CuNiZn2Si (P2/m)

This crystal was built from Ni2Zn2Ge (P-3m1) by making a 1 + 1 superlattice of Ni and Cu (11-20) planes (on the ordered crystal's own axes), then replacing Ge by Si.

We optimised the atoms and lattice with plane-wave r2SCAN, keeping the symmetry. For comparison we relaxed it with the hybrid HSE06 and PBEsol.

Computing times, on virtual CPUs of a shared AMD EPYC server
Method | k-points | One run
r2SCAN | 7×6×4 | 88 s on 1 CPU
PBEsol | 7×6×4 | 49 s on 1 CPU
r2SCAN+rVV10 | 7×6×4 | 52 s on 1 CPU
HSE06 | 7×6×4 | 1.9 min on 4 CPUs
HSEsol | 7×6×4 | 2.5 min on 4 CPUs
One run is the wall time to compute the 10-atom cell from scratch, at fixed geometry with those k-points, plus any analysis of its bands, orbitals and charges, which differs between methods.

The properties listed below are for a state with no moment on Ni. HSE06 tends to make a metal's bands too wide and its moments too large, so a GGA is often nearer to measurement. The density of states is a broadened average over interpolated bands, and can be 20% or more from the value at the Fermi level itself.

Property | r2SCAN | HSE06 | PBEsol
Formation energy (eV/atom) | −0.191 | −0.190 | −0.222
Volume per atom (Å³) | 13.27 | 13.56 | 13.15
Bulk modulus (GPa) | n/a | n/a | 137
Density of states within 0.4 eV of E_F (states/eV per atom) | 0.24 | 0.19 | 0.26
Shear modulus (GPa) | n/a | n/a | 72

It has no band gap in r2SCAN. It has none in HSE06 or HSEsol either. With 10×8×6 k-points in place of 7×6×4, r2SCAN gives a density of states within 0.4 eV of E_F of 0.26 states/eV per atom. The machine-learned potential MACE-MPA-0 disagrees on the shear modulus, giving 52 GPa.

At 0 K, PBEsol finds no imaginary vibration at the zone centre.

data_CuNiZn2Si
_symmetry_space_group_name_H-M 'P2/m'
_symmetry_Int_Tables_number 10
_cell_length_a 5.048
_cell_length_b 3.901
_cell_length_c 6.737
_cell_angle_alpha 90
_cell_angle_beta 90.19
_cell_angle_gamma 90
loop_
_atom_site_label
_atom_site_fract_x
_atom_site_fract_y
_atom_site_fract_z
Cu1 0.1407 0 0.3344
Ni1 0.1171 0.5 0.8313
Zn1 0.6348 0 0.3275
Zn2 0.3788 0.5 0.1633
Si1 0 0 0
Si2 0 0.5 0.5